Relaxed structures: GeSb2S4

In GeSb2S4, one Ge atom in 4 was replaced by Al or Ga. All runs used one cell of 28 atoms, in which the atoms and the lattice relaxed.

Al substituting for Ge in GeSb2S4 (R3m), 1 in 4, relaxed in rev-vdW-DF2 (VASP):
{"group": "R3m", "cell": {"a": 7.76, "c": 37.918}, "sites": [["Al", "3a", 0, 0, 0.4527], ["Ge", "9b", 0.1734, 0.3467, 0.7611], ["S", "3a", 0, 0, 0.1272], ["S", "3a", 0, 0, 0.288], ["S", "3a", 0, 0, 0.7079], ["S", "3a", 0, 0, 0.8674], ["S", "9b", 0.0007, 0.5004, 0.7089], ["S", "9b", 0.0008, 0.5004, 0.2889], ["S", "9b", 0.0036, 0.5018, 0.127], ["S", "9b", 0.1671, 0.3342, 0.201], ["Sb", "3a", 0, 0, 0.0019], ["Sb", "3a", 0, 0, 0.5725], ["Sb", "9b", 0.1667, 0.3333, 0.3351], ["Sb", "9b", 0.1669, 0.3338, 0.9054]]}
